Relaxed structures: CaYIr4

In CaYIr4, every Ca atom was replaced by Mg, Sc or Sr. Each began in the structure of CaYIr4, and the atoms and the lattice relaxed within its symmetry.

CaYIr4 (F-43m), relaxed in rVV10 (VASP):
{"group": "F-43m", "cell": {"a": 7.653}, "sites": [["Ca", "4a", 0, 0, 0], ["Ir", "16e", 0.1251, 0.1251, 0.6251], ["Y", "4c", 0.25, 0.25, 0.25]]}

CaYIr4 (F-43m), relaxed in mBEEF (VASP):
{"group": "F-43m", "cell": {"a": 7.471}, "sites": [["Ca", "4a", 0, 0, 0], ["Ir", "16e", 0.1251, 0.1251, 0.6251], ["Y", "4c", 0.25, 0.25, 0.25]]}

CaYIr4 (F-43m), relaxed in N12-SX (VASP):
{"group": "F-43m", "cell": {"a": 7.549}, "sites": [["Ca", "4a", 0, 0, 0], ["Ir", "16e", 0.1251, 0.1251, 0.6251], ["Y", "4c", 0.25, 0.25, 0.25]]}

MgYIr4 (F-43m), relaxed in rVV10 (VASP):
{"group": "F-43m", "cell": {"a": 7.558}, "sites": [["Ir", "16e", 0.1253, 0.1253, 0.6253], ["Mg", "4a", 0, 0, 0], ["Y", "4c", 0.25, 0.25, 0.25]]}

MgYIr4 (F-43m), relaxed in mBEEF (VASP):
{"group": "F-43m", "cell": {"a": 7.355}, "sites": [["Ir", "16e", 0.1254, 0.1254, 0.6254], ["Mg", "4a", 0, 0, 0], ["Y", "4c", 0.25, 0.25, 0.25]]}

MgYIr4 (F-43m), relaxed in N12-SX (VASP):
{"group": "F-43m", "cell": {"a": 7.453}, "sites": [["Ir", "16e", 0.1254, 0.1254, 0.6254], ["Mg", "4a", 0, 0, 0], ["Y", "4c", 0.25, 0.25, 0.25]]}

ScYIr4 (F-43m), relaxed in r2SCAN (our DFT code):
{"group": "F-43m", "cell": {"a": 7.452}, "sites": [["Ir", "16e", 0.1253, 0.1253, 0.6253], ["Sc", "4a", 0, 0, 0], ["Y", "4c", 0.25, 0.25, 0.25]]}

ScYIr4 (F-43m), relaxed in rVV10 (VASP):
{"group": "F-43m", "cell": {"a": 7.568}, "sites": [["Ir", "16e", 0.1253, 0.1253, 0.6253], ["Sc", "4a", 0, 0, 0], ["Y", "4c", 0.25, 0.25, 0.25]]}

ScYIr4 (F-43m), relaxed in r2SCAN+SOC (VASP):
{"group": "F-43m", "cell": {"a": 7.468}, "sites": [["Ir", "16e", 0.1253, 0.1253, 0.6253], ["Sc", "4a", 0, 0, 0], ["Y", "4c", 0.25, 0.25, 0.25]]}

ScYIr4 (F-43m), relaxed in mBEEF (VASP):
{"group": "F-43m", "cell": {"a": 7.381}, "sites": [["Ir", "16e", 0.1253, 0.1253, 0.6253], ["Sc", "4a", 0, 0, 0], ["Y", "4c", 0.25, 0.25, 0.25]]}

ScYIr4 (F-43m), relaxed in HSE06 (our DFT code):
{"group": "F-43m", "cell": {"a": 7.428}, "sites": [["Ir", "16e", 0.1253, 0.1253, 0.6253], ["Sc", "4a", 0, 0, 0], ["Y", "4c", 0.25, 0.25, 0.25]]}

ScYIr4 (F-43m), relaxed in N12-SX (VASP):
{"group": "F-43m", "cell": {"a": 7.472}, "sites": [["Ir", "16e", 0.1253, 0.1253, 0.6253], ["Sc", "4a", 0, 0, 0], ["Y", "4c", 0.25, 0.25, 0.25]]}

SrYIr4 (F-43m), relaxed in rVV10 (VASP):
{"group": "F-43m", "cell": {"a": 7.74}, "sites": [["Ir", "16e", 0.1249, 0.1249, 0.6249], ["Sr", "4a", 0, 0, 0], ["Y", "4c", 0.25, 0.25, 0.25]]}

SrYIr4 (F-43m), relaxed in r2SCAN+SOC (VASP):
{"group": "F-43m", "cell": {"a": 7.63}, "sites": [["Ir", "16e", 0.1249, 0.1249, 0.6249], ["Sr", "4a", 0, 0, 0], ["Y", "4c", 0.25, 0.25, 0.25]]}

SrYIr4 (F-43m), relaxed in mBEEF (VASP):
{"group": "F-43m", "cell": {"a": 7.548}, "sites": [["Ir", "16e", 0.1248, 0.1248, 0.6248], ["Sr", "4a", 0, 0, 0], ["Y", "4c", 0.25, 0.25, 0.25]]}

SrYIr4 (F-43m), relaxed in N12-SX (VASP):
{"group": "F-43m", "cell": {"a": 7.627}, "sites": [["Ir", "16e", 0.1249, 0.1249, 0.6249], ["Sr", "4a", 0, 0, 0], ["Y", "4c", 0.25, 0.25, 0.25]]}

SrYIr4 (F-43m), held on the lattice of CaYIr4, relaxed in r2SCAN (our DFT code):
{"group": "F-43m", "cell": {"a": 7.532}, "sites": [["Ir", "16e", 0.1249, 0.1249, 0.6249], ["Sr", "4a", 0, 0, 0], ["Y", "4c", 0.25, 0.25, 0.25]]}

SrYIr4 (F-43m), held on the lattice of CaYIr4, relaxed in PBEsol (our DFT code):
{"group": "F-43m", "cell": {"a": 7.488}, "sites": [["Ir", "16e", 0.1249, 0.1249, 0.6249], ["Sr", "4a", 0, 0, 0], ["Y", "4c", 0.25, 0.25, 0.25]]}

SrYIr4 (F-43m), held on the lattice of CaYIr4, relaxed in rVV10 (VASP):
{"group": "F-43m", "cell": {"a": 7.653}, "sites": [["Ir", "16e", 0.1249, 0.1249, 0.6249], ["Sr", "4a", 0, 0, 0], ["Y", "4c", 0.25, 0.25, 0.25]]}

SrYIr4 (F-43m), held on the lattice of CaYIr4, relaxed in r2SCAN+SOC (VASP):
{"group": "F-43m", "cell": {"a": 7.549}, "sites": [["Ir", "16e", 0.1249, 0.1249, 0.6249], ["Sr", "4a", 0, 0, 0], ["Y", "4c", 0.25, 0.25, 0.25]]}

SrYIr4 (F-43m), held on the lattice of CaYIr4, relaxed in mBEEF (VASP):
{"group": "F-43m", "cell": {"a": 7.471}, "sites": [["Ir", "16e", 0.1249, 0.1249, 0.6249], ["Sr", "4a", 0, 0, 0], ["Y", "4c", 0.25, 0.25, 0.25]]}

SrYIr4 (F-43m), held on the lattice of CaYIr4, relaxed in HSE06 (our DFT code):
{"group": "F-43m", "cell": {"a": 7.511}, "sites": [["Ir", "16e", 0.1249, 0.1249, 0.6249], ["Sr", "4a", 0, 0, 0], ["Y", "4c", 0.25, 0.25, 0.25]]}

SrYIr4 (F-43m), held on the lattice of CaYIr4, relaxed in N12-SX (VASP):
{"group": "F-43m", "cell": {"a": 7.549}, "sites": [["Ir", "16e", 0.1249, 0.1249, 0.6249], ["Sr", "4a", 0, 0, 0], ["Y", "4c", 0.25, 0.25, 0.25]]}
